Relaxed structures: ZnSe

In ZnSe, a fraction x of the Zn atoms was replaced by Be. Every composition used one cell of 8 atoms with 4 of these sites, and the atoms and the lattice relaxed.

BeZn3Se4 (P-43m), relaxed in PBEsol (GPAW):
{"group": "P-43m", "cell": {"a": 5.508}, "sites": [["Be", "1a", 0, 0, 0], ["Se", "4e", 0.2367, 0.2367, 0.7633], ["Zn", "3c", 0, 0.5, 0.5]]}

BeZnSe2 (P-4m2), relaxed in PBEsol (GPAW):
{"group": "P-4m2", "cell": {"a": 3.793, "c": 5.436}, "sites": [["Be", "1a", 0, 0, 0], ["Se", "2g", 0, 0.5, 0.2248], ["Zn", "1c", 0.5, 0.5, 0.5]]}

Be3ZnSe4 (P-43m), relaxed in PBEsol (GPAW):
{"group": "P-43m", "cell": {"a": 5.268}, "sites": [["Be", "3d", 0, 0, 0.5], ["Se", "4e", 0.238, 0.238, 0.238], ["Zn", "1b", 0.5, 0.5, 0.5]]}

BeSe (F-43m), relaxed in PBEsol (GPAW):
{"group": "F-43m", "cell": {"a": 5.142}, "sites": [["Be", "4a", 0, 0, 0], ["Se", "4d", 0.25, 0.25, 0.75]]}
